Relaxed structures: Hf2ZrSiO8

In Hf2ZrSiO8, every O atom was replaced by S or Se. Each began in the structure of Hf2ZrSiO8, and the atoms and the lattice relaxed within its symmetry.

Hf2ZrSiO8 (P-42m), relaxed in HSE06 (VASP):
{"group": "P-42m", "cell": {"a": 4.982, "c": 4.995}, "sites": [["Hf", "2f", 0, 0.5, 0.5], ["O", "4n", 0.1933, 0.1933, 0.1937], ["O", "4n", 0.3031, 0.3031, 0.6938], ["Si", "1a", 0, 0, 0], ["Zr", "1d", 0.5, 0.5, 0]]}

Hf2ZrSiO8 (P-42m), relaxed in PBEsol (VASP):
{"group": "P-42m", "cell": {"a": 4.98, "c": 4.989}, "sites": [["Hf", "2f", 0, 0.5, 0.5], ["O", "4n", 0.1947, 0.1947, 0.1958], ["O", "4n", 0.3023, 0.3023, 0.6947], ["Si", "1a", 0, 0, 0], ["Zr", "1d", 0.5, 0.5, 0]]}

Hf2ZrSiO8 (P-42m), relaxed in LDA (Quantum ESPRESSO):
{"group": "P-42m", "cell": {"a": 4.952, "c": 4.953}, "sites": [["Hf", "2f", 0, 0.5, 0.5], ["O", "4n", 0.1942, 0.1942, 0.196], ["O", "4n", 0.3026, 0.3026, 0.6958], ["Si", "1a", 0, 0, 0], ["Zr", "1d", 0.5, 0.5, 0]]}

Hf2ZrSiO8 (P-42m), relaxed in GAM (VASP):
{"group": "P-42m", "cell": {"a": 5.038, "c": 5.059}, "sites": [["Hf", "2f", 0, 0.5, 0.5], ["O", "4n", 0.1914, 0.1914, 0.1907], ["O", "4n", 0.3041, 0.3041, 0.6917], ["Si", "1a", 0, 0, 0], ["Zr", "1d", 0.5, 0.5, 0]]}

Hf2ZrSiS8 (P-42m), relaxed in PBEsol (VASP):
{"group": "P-42m", "cell": {"a": 6.08, "c": 6.124}, "sites": [["Hf", "2f", 0, 0.5, 0.5], ["S", "4n", 0.2081, 0.2081, 0.2061], ["S", "4n", 0.3025, 0.3025, 0.6933], ["Si", "1a", 0, 0, 0], ["Zr", "1d", 0.5, 0.5, 0]]}

Hf2ZrSiS8 (P-42m), relaxed in r2SCAN (VASP):
{"group": "P-42m", "cell": {"a": 6.13, "c": 6.192}, "sites": [["Hf", "2f", 0, 0.5, 0.5], ["S", "4n", 0.2056, 0.2056, 0.2021], ["S", "4n", 0.3038, 0.3038, 0.6906], ["Si", "1a", 0, 0, 0], ["Zr", "1d", 0.5, 0.5, 0]]}

Hf2ZrSiS8 (P-42m), relaxed in GAM (VASP):
{"group": "P-42m", "cell": {"a": 6.143, "c": 6.274}, "sites": [["Hf", "2f", 0, 0.5, 0.5], ["S", "4n", 0.2046, 0.2046, 0.1949], ["S", "4n", 0.3042, 0.3042, 0.6868], ["Si", "1a", 0, 0, 0], ["Zr", "1d", 0.5, 0.5, 0]]}

Hf2ZrSiSe8 (P-42m), relaxed in PBEsol (VASP):
{"group": "P-42m", "cell": {"a": 6.402, "c": 6.466}, "sites": [["Hf", "2f", 0, 0.5, 0.5], ["Se", "4n", 0.2133, 0.2133, 0.2097], ["Se", "4n", 0.3, 0.3, 0.6951], ["Si", "1a", 0, 0, 0], ["Zr", "1d", 0.5, 0.5, 0]]}

Hf2ZrSiSe8 (P-42m), relaxed in r2SCAN (VASP):
{"group": "P-42m", "cell": {"a": 6.454, "c": 6.537}, "sites": [["Hf", "2f", 0, 0.5, 0.5], ["Se", "4n", 0.2105, 0.2105, 0.2051], ["Se", "4n", 0.3018, 0.3018, 0.6917], ["Si", "1a", 0, 0, 0], ["Zr", "1d", 0.5, 0.5, 0]]}

Hf2ZrSiSe8 (P-42m), relaxed in LDA (Quantum ESPRESSO):
{"group": "P-42m", "cell": {"a": 6.363, "c": 6.417}, "sites": [["Hf", "2f", 0, 0.5, 0.5], ["Se", "4n", 0.2131, 0.2131, 0.2098], ["Se", "4n", 0.3003, 0.3003, 0.6959], ["Si", "1a", 0, 0, 0], ["Zr", "1d", 0.5, 0.5, 0]]}

Hf2ZrSiSe8 (P-42m), relaxed in GAM (VASP):
{"group": "P-42m", "cell": {"a": 6.511, "c": 6.706}, "sites": [["Hf", "2f", 0, 0.5, 0.5], ["Se", "4n", 0.2111, 0.2111, 0.1972], ["Se", "4n", 0.3016, 0.3016, 0.6867], ["Si", "1a", 0, 0, 0], ["Zr", "1d", 0.5, 0.5, 0]]}
